Relaxed structures: PdNi3Ge4

Hydrostatic pressure was applied to PdNi3Ge4. The atoms and the lattice relaxed at each pressure.

PdNi3Ge4 (Pm), at 5 GPa, relaxed in PBEsol (Quantum ESPRESSO):
{"group": "Pm", "cell": {"a": 5.38, "b": 3.429, "c": 5.801, "beta": 90.23}, "sites": [["Ge", "1a", 0.1979, 0, 0.5726], ["Ge", "1a", 0.6693, 0, 0.9205], ["Ge", "1b", 0.3172, 0.5, 0.1009], ["Ge", "1b", 0.8095, 0.5, 0.405], ["Ni", "1a", 0.0046, 0, 0.1919], ["Ni", "1a", 0.5136, 0, 0.3115], ["Ni", "1b", 0.4946, 0.5, 0.6831], ["Pd", "1b", 0.9933, 0.5, 0.8144]]}

PdNi3Ge4 (Pm), at 10 GPa, relaxed in PBEsol (Quantum ESPRESSO):
{"group": "Pm", "cell": {"a": 5.34, "b": 3.399, "c": 5.743, "beta": 90.24}, "sites": [["Ge", "1a", 0.1964, 0, 0.5724], ["Ge", "1a", 0.6676, 0, 0.9203], ["Ge", "1b", 0.3188, 0.5, 0.1012], ["Ge", "1b", 0.8109, 0.5, 0.4047], ["Ni", "1a", 0.0056, 0, 0.1906], ["Ni", "1a", 0.5148, 0, 0.313], ["Ni", "1b", 0.4936, 0.5, 0.6822], ["Pd", "1b", 0.9923, 0.5, 0.8155]]}

PdNi3Ge4 (Pm), at 15 GPa, relaxed in PBEsol (Quantum ESPRESSO):
{"group": "Pm", "cell": {"a": 5.303, "b": 3.375, "c": 5.69, "beta": 90.24}, "sites": [["Ge", "1a", 0.1952, 0, 0.5724], ["Ge", "1a", 0.666, 0, 0.92], ["Ge", "1b", 0.3201, 0.5, 0.1016], ["Ge", "1b", 0.8123, 0.5, 0.4043], ["Ni", "1a", 0.0066, 0, 0.1896], ["Ni", "1a", 0.5158, 0, 0.3144], ["Ni", "1b", 0.4926, 0.5, 0.6813], ["Pd", "1b", 0.9913, 0.5, 0.8164]]}
